Relaxed structures: Mg4AuZn3

In Mg4AuZn3, one Au atom in 4 was replaced by Pd, Ag or Pt. All runs used one cell of 32 atoms, in which the atoms and the lattice relaxed.

Mg4AuZn3 (R-3m), relaxed in vdW-DF2 (VASP):
{"group": "R-3m", "cell": {"a": 4.778, "c": 23.428}, "sites": [["Au", "3a", 0, 0, 0], ["Mg", "6c", 0, 0, 0.122], ["Mg", "6c", 0, 0, 0.3725], ["Zn", "3b", 0, 0, 0.5], ["Zn", "6c", 0, 0, 0.2436]]}

Mg4AuZn3 (R-3m), relaxed in r2SCAN+SOC (our DFT code):
{"group": "R-3m", "cell": {"a": 4.608, "c": 22.528}, "sites": [["Au", "3a", 0, 0, 0], ["Mg", "6c", 0, 0, 0.1234], ["Mg", "6c", 0, 0, 0.3735], ["Zn", "3b", 0, 0, 0.5], ["Zn", "6c", 0, 0, 0.2472]]}

Mg4AuZn3 (R-3m), relaxed in HSE06 (our DFT code):
{"group": "R-3m", "cell": {"a": 4.661, "c": 22.786}, "sites": [["Au", "3a", 0, 0, 0], ["Mg", "6c", 0, 0, 0.123], ["Mg", "6c", 0, 0, 0.3731], ["Zn", "3b", 0, 0, 0.5], ["Zn", "6c", 0, 0, 0.247]]}

Pd substituting for Au in Mg4AuZn3 (R-3m), 1 in 4, relaxed in r2SCAN (our DFT code):
{"group": "R-3m", "cell": {"a": 9.205, "c": 22.481}, "sites": [["Au", "9e", 0, 0.5, 0], ["Mg", "6c", 0, 0, 0.1226], ["Mg", "6c", 0, 0, 0.374], ["Mg", "18h", 0.0008, 0.5004, 0.1238], ["Mg", "18h", 0.003, 0.5015, 0.6266], ["Pd", "3a", 0, 0, 0], ["Zn", "3b", 0, 0, 0.5], ["Zn", "6c", 0, 0, 0.2476], ["Zn", "9d", 0, 0.5, 0.5], ["Zn", "18h", 0.004, 0.502, 0.7515]]}

Pd substituting for Au in Mg4AuZn3 (R-3m), 1 in 4, relaxed in PBEsol (our DFT code):
{"group": "R-3m", "cell": {"a": 9.186, "c": 22.431}, "sites": [["Au", "9e", 0, 0.5, 0], ["Mg", "6c", 0, 0, 0.1225], ["Mg", "6c", 0, 0, 0.374], ["Mg", "18h", 0.0007, 0.5004, 0.1239], ["Mg", "18h", 0.0032, 0.5016, 0.6266], ["Pd", "3a", 0, 0, 0], ["Zn", "3b", 0, 0, 0.5], ["Zn", "6c", 0, 0, 0.2477], ["Zn", "9d", 0, 0.5, 0.5], ["Zn", "18h", 0.0035, 0.5017, 0.7515]]}

Pd substituting for Au in Mg4AuZn3 (R-3m), 1 in 4, relaxed in vdW-DF2 (VASP):
{"group": "R-3m", "cell": {"a": 9.538, "c": 23.254}, "sites": [["Au", "9e", 0, 0.5, 0], ["Mg", "6c", 0, 0, 0.1206], ["Mg", "6c", 0, 0, 0.3723], ["Mg", "18h", 0.0012, 0.5006, 0.1226], ["Mg", "18h", 0.0043, 0.5021, 0.6278], ["Pd", "3a", 0, 0, 0], ["Zn", "3b", 0, 0, 0.5], ["Zn", "6c", 0, 0, 0.2436], ["Zn", "9d", 0, 0.5, 0.5], ["Zn", "18h", 0.0043, 0.5021, 0.7544]]}

Pd substituting for Au in Mg4AuZn3 (R-3m), 1 in 4, relaxed in r2SCAN+SOC (our DFT code):
{"group": "R-3m", "cell": {"a": 9.2, "c": 22.452}, "sites": [["Au", "9e", 0, 0.5, 0], ["Mg", "6c", 0, 0, 0.1226], ["Mg", "6c", 0, 0, 0.3738], ["Mg", "18h", 0.0009, 0.5005, 0.1237], ["Mg", "18h", 0.0025, 0.5012, 0.6267], ["Pd", "3a", 0, 0, 0], ["Zn", "3b", 0, 0, 0.5], ["Zn", "6c", 0, 0, 0.2475], ["Zn", "9d", 0, 0.5, 0.5], ["Zn", "18h", 0.004, 0.502, 0.7516]]}

Pd substituting for Au in Mg4AuZn3 (R-3m), 1 in 4, relaxed in HSE06 (our DFT code):
{"group": "R-3m", "cell": {"a": 9.306, "c": 22.689}, "sites": [["Au", "9e", 0, 0.5, 0], ["Mg", "6c", 0, 0, 0.1216], ["Mg", "6c", 0, 0, 0.3733], ["Mg", "18h", 0.0008, 0.5004, 0.1232], ["Mg", "18h", 0.0037, 0.5018, 0.6272], ["Pd", "3a", 0, 0, 0], ["Zn", "3b", 0, 0, 0.5], ["Zn", "6c", 0, 0, 0.2472], ["Zn", "9d", 0, 0.5, 0.5], ["Zn", "18h", 0.003, 0.5015, 0.752]]}

Ag substituting for Au in Mg4AuZn3 (R-3m), 1 in 4, relaxed in r2SCAN (our DFT code):
{"group": "R-3m", "cell": {"a": 9.235, "c": 22.573}, "sites": [["Ag", "3a", 0, 0, 0], ["Au", "9e", 0, 0.5, 0], ["Mg", "6c", 0, 0, 0.1248], ["Mg", "6c", 0, 0, 0.3741], ["Mg", "18h", 0.0013, 0.5007, 0.1238], ["Mg", "18h", 0.0035, 0.5018, 0.3741], ["Zn", "3b", 0, 0, 0.5], ["Zn", "6c", 0, 0, 0.2472], ["Zn", "9d", 0, 0.5, 0.5], ["Zn", "18h", 0.0036, 0.5018, 0.7518]]}

Ag substituting for Au in Mg4AuZn3 (R-3m), 1 in 4, relaxed in PBEsol (our DFT code):
{"group": "R-3m", "cell": {"a": 9.213, "c": 22.511}, "sites": [["Ag", "3a", 0, 0, 0], ["Au", "9e", 0, 0.5, 0], ["Mg", "6c", 0, 0, 0.1247], ["Mg", "6c", 0, 0, 0.3741], ["Mg", "18h", 0.0012, 0.5006, 0.1238], ["Mg", "18h", 0.0031, 0.5015, 0.3741], ["Zn", "3b", 0, 0, 0.5], ["Zn", "6c", 0, 0, 0.2474], ["Zn", "9d", 0, 0.5, 0.5], ["Zn", "18h", 0.0033, 0.5017, 0.7517]]}

Ag substituting for Au in Mg4AuZn3 (R-3m), 1 in 4, relaxed in vdW-DF2 (VASP):
{"group": "R-3m", "cell": {"a": 9.571, "c": 23.352}, "sites": [["Ag", "3a", 0, 0, 0], ["Au", "9e", 0, 0.5, 0], ["Mg", "6c", 0, 0, 0.1237], ["Mg", "6c", 0, 0, 0.3732], ["Mg", "18h", 0.0023, 0.5012, 0.1227], ["Mg", "18h", 0.0045, 0.5023, 0.3732], ["Zn", "3b", 0, 0, 0.5], ["Zn", "6c", 0, 0, 0.2439], ["Zn", "9d", 0, 0.5, 0.5], ["Zn", "18h", 0.006, 0.503, 0.7541]]}

Ag substituting for Au in Mg4AuZn3 (R-3m), 1 in 4, relaxed in r2SCAN+SOC (our DFT code):
{"group": "R-3m", "cell": {"a": 9.229, "c": 22.542}, "sites": [["Ag", "3a", 0, 0, 0], ["Au", "9e", 0, 0.5, 0], ["Mg", "6c", 0, 0, 0.1247], ["Mg", "6c", 0, 0, 0.374], ["Mg", "18h", 0.0014, 0.5007, 0.1236], ["Mg", "18h", 0.0038, 0.5019, 0.374], ["Zn", "3b", 0, 0, 0.5], ["Zn", "6c", 0, 0, 0.2472], ["Zn", "9d", 0, 0.5, 0.5], ["Zn", "18h", 0.0037, 0.5018, 0.7519]]}

Ag substituting for Au in Mg4AuZn3 (R-3m), 1 in 4, relaxed in HSE06 (our DFT code):
{"group": "R-3m", "cell": {"a": 9.336, "c": 22.804}, "sites": [["Ag", "3a", 0, 0, 0], ["Au", "9e", 0, 0.5, 0], ["Mg", "6c", 0, 0, 0.1243], ["Mg", "6c", 0, 0, 0.3735], ["Mg", "18h", 0.0014, 0.5007, 0.1232], ["Mg", "18h", 0.0041, 0.502, 0.3736], ["Zn", "3b", 0, 0, 0.5], ["Zn", "6c", 0, 0, 0.2469], ["Zn", "9d", 0, 0.5, 0.5], ["Zn", "18h", 0.0035, 0.5017, 0.7521]]}

Pt substituting for Au in Mg4AuZn3 (R-3m), 1 in 4, relaxed in r2SCAN (our DFT code):
{"group": "R-3m", "cell": {"a": 9.197, "c": 22.474}, "sites": [["Au", "9e", 0, 0.5, 0], ["Mg", "6c", 0, 0, 0.122], ["Mg", "6c", 0, 0, 0.3738], ["Mg", "18h", 0.0001, 0.5, 0.1237], ["Mg", "18h", 0.0051, 0.5026, 0.6268], ["Pt", "3a", 0, 0, 0], ["Zn", "3b", 0, 0, 0.5], ["Zn", "6c", 0, 0, 0.2478], ["Zn", "9d", 0, 0.5, 0.5], ["Zn", "18h", 0.0024, 0.5012, 0.7519]]}

Pt substituting for Au in Mg4AuZn3 (R-3m), 1 in 4, relaxed in PBEsol (our DFT code):
{"group": "R-3m", "cell": {"a": 9.179, "c": 22.426}, "sites": [["Au", "9e", 0, 0.5, 0], ["Mg", "6c", 0, 0, 0.122], ["Mg", "6c", 0, 0, 0.3738], ["Mg", "18h", 0.0001, 0.5, 0.1238], ["Mg", "18h", 0.0051, 0.5025, 0.6268], ["Pt", "3a", 0, 0, 0], ["Zn", "3b", 0, 0, 0.5], ["Zn", "6c", 0, 0, 0.2478], ["Zn", "9d", 0, 0.5, 0.5], ["Zn", "18h", 0.0021, 0.501, 0.7519]]}

Pt substituting for Au in Mg4AuZn3 (R-3m), 1 in 4, relaxed in vdW-DF2 (VASP):
{"group": "R-3m", "cell": {"a": 9.537, "c": 23.27}, "sites": [["Au", "9e", 0, 0.5, 0], ["Mg", "6c", 0, 0, 0.1195], ["Mg", "6c", 0, 0, 0.3718], ["Mg", "18h", 0.0005, 0.5002, 0.8778], ["Mg", "18h", 0.0077, 0.5039, 0.6283], ["Pt", "3a", 0, 0, 0], ["Zn", "3b", 0, 0, 0.5], ["Zn", "6c", 0, 0, 0.2434], ["Zn", "9d", 0, 0.5, 0.5], ["Zn", "18h", 0.0003, 0.5002, 0.2442]]}

Pt substituting for Au in Mg4AuZn3 (R-3m), 1 in 4, relaxed in r2SCAN+SOC (our DFT code):
{"group": "R-3m", "cell": {"a": 9.192, "c": 22.438}, "sites": [["Au", "9e", 0, 0.5, 0], ["Mg", "6c", 0, 0, 0.1219], ["Mg", "6c", 0, 0, 0.3736], ["Mg", "18h", 0.0002, 0.5001, 0.1236], ["Mg", "18h", 0.0047, 0.5024, 0.627], ["Pt", "3a", 0, 0, 0], ["Zn", "3b", 0, 0, 0.5], ["Zn", "6c", 0, 0, 0.2476], ["Zn", "9d", 0, 0.5, 0.5], ["Zn", "18h", 0.0027, 0.5014, 0.7519]]}

Pt substituting for Au in Mg4AuZn3 (R-3m), 1 in 4, relaxed in HSE06 (our DFT code):
{"group": "R-3m", "cell": {"a": 9.296, "c": 22.674}, "sites": [["Au", "9e", 0, 0.5, 0], ["Mg", "6c", 0, 0, 0.121], ["Mg", "6c", 0, 0, 0.3731], ["Mg", "18h", 0, 0.5, 0.8769], ["Mg", "18h", 0.0062, 0.5031, 0.6275], ["Pt", "3a", 0, 0, 0], ["Zn", "3b", 0, 0, 0.5], ["Zn", "6c", 0, 0, 0.2474], ["Zn", "9d", 0, 0.5, 0.5], ["Zn", "18h", 0.0018, 0.5009, 0.7523]]}
